RuPtAg (P3m1)

RuPtAg was modelled from RuPtCu (P3m1; itself made from Pt by substitution) by replacing Cu by Ag.

GPAW relaxed the cell in PBE, with GPAW's PBE PAW data sets, plane waves to 650 eV, Gaussian smearing of 0.1 eV. A copy was also relaxed with the machine-learned potential MACE-MPA-0.

Computing times, on virtual CPUs of a shared server
Method | k-points | One run
PBE (GPAW) | 17×17×6 | 2.3 min on 4 CPUs
r2SCAN (Quantum ESPRESSO) | 17×17×6 | not given
MACE-MPA-0 | n/a | under 1 s on 1 CPU
One run is the wall time to compute the 3-atom cell from scratch, at fixed geometry with those k-points, plus any analysis of its bands, orbitals and charges, which differs between methods.

The density of states is a broadened average over interpolated bands, and can be 20% or more from the value at the Fermi level itself. The Fermi velocity is from interpolated bands, which at times puts it 10 to 20% too low.

The crystal is trigonal (P3m1). Its primitive cell in extended XYZ format, in Å:
3
Lattice="1.3879 0 2.4039 1.3879 0 -2.4039 0 7.0053 0" pbc="T T T"
Ag 1.388 2.356 -0.801
Ru 1.388 4.748 0.801
Pt 0 6.907 0

Formation energy (eV/atom): PBE gives 0.215, MACE-MPA-0 gives 0.215
Volume per atom (Å³): PBE gives 15.58, MACE-MPA-0 gives 15.56
Bulk modulus (GPa): MACE-MPA-0 gives 186
Density of states at E_F (states/eV per atom): PBE gives 1.03
Mean Fermi velocity (10⁵ m/s): PBE gives 3.6

It has no band gap in PBE, and the states at the Fermi level are mainly Ru d and Pt d.

At 0 K, MACE-MPA-0 finds it unstable, with imaginary vibration in a supercell of 12 atoms (down to 45i cm⁻¹). In PBE it is unstable against its elements.